Crystal record: TiNbO4 (P-4m2)

This crystal was derived from YNbO4 (P-4m2; itself made from HfO2 by substitution) by replacing Y by Lu, then replacing Lu by Al, then replacing Al by Ti.

LDA: plane-wave DFT (VASP), gave the structure
SevenNet-0: machine-learned potential, relaxed for itself
r2SCAN+rVV10: meta-GGA DFT (VASP), at the LDA geometry
PBEsol: plane-wave DFT (Quantum ESPRESSO), relaxed for itself

Computing times, on virtual CPUs of a shared server
Method | k-points | One run
LDA (VASP) | 10×10×7 | not given
PBEsol (Quantum ESPRESSO) | 10×10×7 | 2.6 min on 2 CPUs
r2SCAN+rVV10 (VASP) | 10×10×7 | not given
SevenNet-0 | n/a | under 1 s on 1 CPU
One run is the wall time to compute the 6-atom cell from scratch, at fixed geometry with those k-points, plus any analysis of its bands, orbitals and charges, which differs between methods.

A machine-learned potential finds that this structure, once disturbed, distorts and gains at least 102 meV per atom. The density of states is a broadened average over interpolated bands, and can be 20% or more from the value at the Fermi level itself. LDA often misses the gap of magnetic compounds like this one. Bulk TiNbO4 was computed with parallel spins. At its relaxed geometry under LDA, the lower of two antiparallel starts ends within 15 meV per magnetic atom, so the true order is left open.

The crystal is tetragonal (P-4m2). Its primitive cell in extended XYZ format, in Å:
6
Lattice="3.427 0 0 0 3.427 0 0 0 4.9718" pbc="T T T"
O 0 1.714 3.434
O 1.714 0 4.023
O 1.714 0 1.538
O 0 1.714 0.949
Ti 0 0 0
Nb 1.714 1.714 2.486

Method | Formation energy (eV/atom) | Spin moment per atom (μB) | Volume per atom (Å³) | Density of states at E_F (states/eV per atom)
LDA | −3.112 | 0.11 | 9.73 | 0.91
SevenNet-0 | −2.650 | n/a | 10.43 | n/a
r2SCAN+rVV10 | n/a | 0.17 | n/a | 0.71
PBEsol | n/a | 0.15 | 10.05 | 0.83

It has no band gap in LDA, and the states at the Fermi level are mainly Ti d and Nb d.

A sample of this composition has been made, with a cell that fits P42/mnm (quoted by Hiroi, 2015).

At 0 K, SevenNet-0 finds it unstable against strain.